Relaxed structures: Sr2Au2Bi

Films of Sr2Au2Bi with (110) faces were cut to different thicknesses. Each has the bulk's composition, and bare surfaces. Indices refer to the conventional cell of the ordered crystal (Cmmm). The in-plane lattice was held at the bulk's, and all atoms relaxed.

Sr2Au2Bi (Cmmm), relaxed in r2SCAN:
{"group": "Cmmm", "cell": {"a": 4.757, "b": 15.56, "c": 3.84}, "sites": [["Au", "4j", 0, 0.2977, 0.5], ["Bi", "2c", 0, 0.5, 0.5], ["Sr", "4i", 0, 0.1285, 0]]}

Sr2Au2Bi (Cmmm), relaxed in PBEsol:
{"group": "Cmmm", "cell": {"a": 4.716, "b": 15.33, "c": 3.782}, "sites": [["Au", "4j", 0, 0.2984, 0.5], ["Bi", "2c", 0, 0.5, 0.5], ["Sr", "4i", 0, 0.1284, 0]]}

Sr2Au2Bi (Cmmm), relaxed in r2SCAN+SOC:
{"group": "Cmmm", "cell": {"a": 4.722, "b": 15.496, "c": 3.888}, "sites": [["Au", "4j", 0, 0.2971, 0.5], ["Bi", "2c", 0, 0.5, 0.5], ["Sr", "4i", 0, 0.1291, 0]]}

The (110) surface of Sr2Au2Bi (Cmmm), 4.5 Å film, relaxed in r2SCAN:
5
Lattice="3.8412 0 0 0 8.1352 0 0 0 16.35" pbc="T T F"
Au 1.921 4.377 6.782
Sr 0 1.844 7.129
Bi 1.921 7.432 8.175
Sr 0 4.884 9.221
Au 1.921 2.352 9.568

The (110) surface of Sr2Au2Bi (Cmmm), 4.5 Å film, relaxed in PBEsol:
5
Lattice="3.7816 0 0 0 8.0197 0 0 0 16.35" pbc="T T F"
Au 1.891 4.422 6.912
Sr 0 1.865 7.036
Bi 1.891 7.326 8.175
Sr 0 4.768 9.314
Au 1.891 2.211 9.438

The (110) surface of Sr2Au2Bi (Cmmm), 9.0 Å film, relaxed in r2SCAN:
10
Lattice="3.8412 0 0 0 8.1352 0 0 0 20.8573" pbc="T T F"
Sr 0 1.797 6.79
Au 1.921 4.33 7.195
Bi 1.921 7.296 7.987
Au 1.921 2.199 9.15
Sr 0 4.829 9.774
Sr 0 0.493 11.083
Au 1.921 3.123 11.707
Bi 1.921 6.161 12.871
Au 1.921 0.993 13.662
Sr 0 3.525 14.067

The (110) surface of Sr2Au2Bi (Cmmm), 9.0 Å film, relaxed in PBEsol:
10
Lattice="3.7816 0 0 0 8.0197 0 0 0 20.8573" pbc="T T F"
Sr 0 1.842 6.787
Au 1.891 4.343 7.276
Bi 1.891 7.238 8.001
Au 1.891 2.186 9.145
Sr 0 4.77 9.812
Sr 0 0.477 11.045
Au 1.891 3.061 11.712
Bi 1.891 6.028 12.856
Au 1.891 0.904 13.582
Sr 0 3.405 14.07

The (110) surface of Sr2Au2Bi (Cmmm), 13.5 Å film, relaxed in r2SCAN:
15
Lattice="3.8412 0 0 0 8.1352 0 0 0 25.3647" pbc="T T F"
Sr 0 1.817 6.803
Au 1.921 4.349 7.18
Bi 1.921 7.284 7.946
Au 1.921 2.246 9.172
Sr 0 4.791 9.766
Sr 0 0.46 10.986
Au 1.921 3.046 11.812
Bi 1.921 6.025 12.682
Au 1.921 0.869 13.553
Sr 0 3.456 14.379
Sr 0 7.26 15.598
Au 1.921 1.67 16.193
Bi 1.921 4.767 17.419
Au 1.921 7.701 18.185
Sr 0 2.098 18.562

The (110) surface of Sr2Au2Bi (Cmmm), 13.5 Å film, relaxed in PBEsol:
15
Lattice="3.7816 0 0 0 8.0197 0 0 0 25.3647" pbc="T T F"
Sr 0 1.862 6.804
Au 1.891 4.36 7.279
Bi 1.891 7.237 7.986
Au 1.891 2.218 9.172
Sr 0 4.735 9.809
Sr 0 0.465 10.994
Au 1.891 3.005 11.805
Bi 1.891 5.94 12.682
Au 1.891 0.855 13.56
Sr 0 3.395 14.37
Sr 0 7.145 15.556
Au 1.891 1.642 16.193
Bi 1.891 4.643 17.379
Au 1.891 7.52 18.086
Sr 0 1.998 18.561

The (110) surface of Sr2Au2Bi (Cmmm), 13.5 Å film, relaxed in r2SCAN+SOC:
15
Lattice="3.8881 0 0 0 8.0999 0 0 0 25.3647" pbc="T T F"
Sr 0 1.791 6.841
Au 1.944 4.303 7.229
Bi 1.944 7.233 7.973
Au 1.944 2.231 9.185
Sr 0 4.755 9.793
Sr 0 0.462 11.007
Au 1.944 3.017 11.807
Bi 1.944 5.999 12.682
Au 1.944 0.881 13.557
Sr 0 3.436 14.358
Sr 0 7.244 15.572
Au 1.944 1.667 16.18
Bi 1.944 4.766 17.391
Au 1.944 7.695 18.136
Sr 0 2.108 18.524
